Relaxed structures: Al5AsSb4

Biaxial strain was applied to Al5AsSb4 in the (0001) plane. Positive strain is tensile. Indices refer to the conventional cell of the ordered crystal (R3m). On the cubic axes of the simpler crystal in which As and Sb aren't told apart, (0001) is of the type {111}. The atoms and the rest of the lattice relaxed, so that the only stress is the imposed one.

Al5AsSb4 (R3m), relaxed in r2SCAN (VASP):
{"group": "R3m", "cell": {"a": 4.304, "c": 52.701}, "sites": [["Al", "3a", 0, 0, 0.0016], ["Al", "3a", 0, 0, 0.1984], ["Al", "3a", 0, 0, 0.4031], ["Al", "3a", 0, 0, 0.6], ["Al", "3a", 0, 0, 0.7967], ["As", "3a", 0, 0, 0.7499], ["Sb", "3a", 0, 0, 0.1477], ["Sb", "3a", 0, 0, 0.3524], ["Sb", "3a", 0, 0, 0.5493], ["Sb", "3a", 0, 0, 0.9509]]}

Al5AsSb4 (R3m), -0.8% biaxial strain in the (0001) plane, relaxed in r2SCAN (VASP):
{"group": "R3m", "cell": {"a": 4.27, "c": 52.918}, "sites": [["Al", "3a", 0, 0, 0.0014], ["Al", "3a", 0, 0, 0.1983], ["Al", "3a", 0, 0, 0.4031], ["Al", "3a", 0, 0, 0.5999], ["Al", "3a", 0, 0, 0.7966], ["As", "3a", 0, 0, 0.75], ["Sb", "3a", 0, 0, 0.1478], ["Sb", "3a", 0, 0, 0.3526], ["Sb", "3a", 0, 0, 0.5494], ["Sb", "3a", 0, 0, 0.951]]}

Al5AsSb4 (R3m), -0.8% biaxial strain in the (0001) plane, relaxed in PBEsol (VASP):
{"group": "R3m", "cell": {"a": 4.263, "c": 52.816}, "sites": [["Al", "3a", 0, 0, 0.0014], ["Al", "3a", 0, 0, 0.1983], ["Al", "3a", 0, 0, 0.4031], ["Al", "3a", 0, 0, 0.5999], ["Al", "3a", 0, 0, 0.7966], ["As", "3a", 0, 0, 0.7498], ["Sb", "3a", 0, 0, 0.1478], ["Sb", "3a", 0, 0, 0.3526], ["Sb", "3a", 0, 0, 0.5494], ["Sb", "3a", 0, 0, 0.951]]}

Al5AsSb4 (R3m), -1.6% biaxial strain in the (0001) plane, relaxed in r2SCAN (VASP):
{"group": "R3m", "cell": {"a": 4.235, "c": 53.142}, "sites": [["Al", "3a", 0, 0, 0.2036], ["Al", "3a", 0, 0, 0.4003], ["Al", "3a", 0, 0, 0.597], ["Al", "3a", 0, 0, 0.8019], ["Al", "3a", 0, 0, 0.9987], ["As", "3a", 0, 0, 0.25], ["Sb", "3a", 0, 0, 0.0489], ["Sb", "3a", 0, 0, 0.4505], ["Sb", "3a", 0, 0, 0.6473], ["Sb", "3a", 0, 0, 0.852]]}

Al5AsSb4 (R3m), -1.6% biaxial strain in the (0001) plane, relaxed in PBEsol (VASP):
{"group": "R3m", "cell": {"a": 4.228, "c": 53.063}, "sites": [["Al", "3a", 0, 0, 0.2036], ["Al", "3a", 0, 0, 0.4003], ["Al", "3a", 0, 0, 0.597], ["Al", "3a", 0, 0, 0.8019], ["Al", "3a", 0, 0, 0.9987], ["As", "3a", 0, 0, 0.2501], ["Sb", "3a", 0, 0, 0.0488], ["Sb", "3a", 0, 0, 0.4504], ["Sb", "3a", 0, 0, 0.6472], ["Sb", "3a", 0, 0, 0.852]]}

Al5AsSb4 (R3m), -2.4% biaxial strain in the (0001) plane, relaxed in r2SCAN (VASP):
{"group": "R3m", "cell": {"a": 4.201, "c": 53.37}, "sites": [["Al", "3a", 0, 0, 0.0012], ["Al", "3a", 0, 0, 0.198], ["Al", "3a", 0, 0, 0.4029], ["Al", "3a", 0, 0, 0.5996], ["Al", "3a", 0, 0, 0.7963], ["As", "3a", 0, 0, 0.7501], ["Sb", "3a", 0, 0, 0.1481], ["Sb", "3a", 0, 0, 0.3529], ["Sb", "3a", 0, 0, 0.5497], ["Sb", "3a", 0, 0, 0.9513]]}

Al5AsSb4 (R3m), -2.4% biaxial strain in the (0001) plane, relaxed in PBEsol (VASP):
{"group": "R3m", "cell": {"a": 4.194, "c": 53.316}, "sites": [["Al", "3a", 0, 0, 0.0012], ["Al", "3a", 0, 0, 0.1979], ["Al", "3a", 0, 0, 0.4029], ["Al", "3a", 0, 0, 0.5996], ["Al", "3a", 0, 0, 0.7963], ["As", "3a", 0, 0, 0.75], ["Sb", "3a", 0, 0, 0.1481], ["Sb", "3a", 0, 0, 0.353], ["Sb", "3a", 0, 0, 0.5497], ["Sb", "3a", 0, 0, 0.9513]]}

Al5AsSb4 (R3m), -2.4% biaxial strain in the (0001) plane, other dimensions held, relaxed in r2SCAN (VASP):
{"group": "R3m", "cell": {"a": 4.201, "c": 52.701}, "sites": [["Al", "3a", 0, 0, 0.0013], ["Al", "3a", 0, 0, 0.1981], ["Al", "3a", 0, 0, 0.4031], ["Al", "3a", 0, 0, 0.5997], ["Al", "3a", 0, 0, 0.7964], ["As", "3a", 0, 0, 0.7499], ["Sb", "3a", 0, 0, 0.148], ["Sb", "3a", 0, 0, 0.3528], ["Sb", "3a", 0, 0, 0.5496], ["Sb", "3a", 0, 0, 0.9512]]}

Al5AsSb4 (R3m), -2.4% biaxial strain in the (0001) plane, other dimensions held, relaxed in PBEsol (VASP):
{"group": "R3m", "cell": {"a": 4.194, "c": 52.575}, "sites": [["Al", "3a", 0, 0, 0.0013], ["Al", "3a", 0, 0, 0.1981], ["Al", "3a", 0, 0, 0.4031], ["Al", "3a", 0, 0, 0.5997], ["Al", "3a", 0, 0, 0.7964], ["As", "3a", 0, 0, 0.7498], ["Sb", "3a", 0, 0, 0.148], ["Sb", "3a", 0, 0, 0.3529], ["Sb", "3a", 0, 0, 0.5496], ["Sb", "3a", 0, 0, 0.9512]]}
